CrMn2Fe (Fm-3m)

CrMn2Fe was derived from CrMn2Co (Fm-3m) by replacing Co by Fe.

Structure relaxed by r2SCAN in our DFT code. Relaxed separately: the machine-learned potential PET-OMat-S.

Computing times, on virtual CPUs of a shared AMD EPYC server
Method | k-points | One run
r2SCAN (our DFT code) | 12×12×12 | 77 s on 1 CPU
rSCAN (VASP) | 12×12×12 | not given
MS-PBEl (VASP) | 12×12×12 | not given
PET-OMat-S | n/a | under 1 s on 1 CPU
PBEsol+DMFT (w2dynamics) | 18×18×18 | not given
One run is the wall time to compute the 4-atom cell from scratch, at fixed geometry with those k-points, plus any analysis of its bands, orbitals and charges, which differs between methods. DMFT's k-points and times are for primitive cells, which can have fewer atoms, and one run covers its bands and all the iterations of its loop.

r2SCAN tends to overstate a metal's moments. The formation energy's elemental references include antiferromagnetic fcc Mn. The spins were started parallel, and another order may lie lower.

Formation energy (eV/atom): PET-OMat-S gives 0.012
Volume per atom (Å³): PET-OMat-S gives 11.61

The hybrid HSE06 in our DFT code has no result, as its electronic state failed the program's own checks. RPA@PBEsol in the program VASP has no result, as its orbitals don't keep the cell's spin state. Dynamical mean-field theory (PBEsol+DMFT in w2dynamics; U = 4.5 eV and J = 0.7 eV on Cr d; U = 6.6 eV and J = 0.82 eV on Fe d; U = 6 eV and J = 0.76 eV on Mn d) describes the paramagnet at 600 K. Such results depend on U and J. The paramagnet is a bad metal, in which d electrons of Fe scatter too strongly to form quasiparticles, so it has no mass enhancement. It has unscreened d moments of up to 2.1 μB.

At 0 K, r2SCAN finds it unstable against strain, though PBEsol in our DFT code finds no imaginary vibration at the zone centre. In r2SCAN it is unstable against its elements.

The crystal is cubic (Fm-3m). Its primitive cell in JSON:
{"lattice_angstrom": [[-2.0704, -2.9279, 2.0704], [2.0704, -2.9279, 2.0704], [0.0, 0.0, 4.1407]], "species": ["Cr", "Mn", "Mn", "Fe"], "fractional": [[0.0, 0.0, 0.0], [0.25, 0.25, 0.25], [0.75, 0.75, 0.75], [0.5, 0.5, 0.5]]}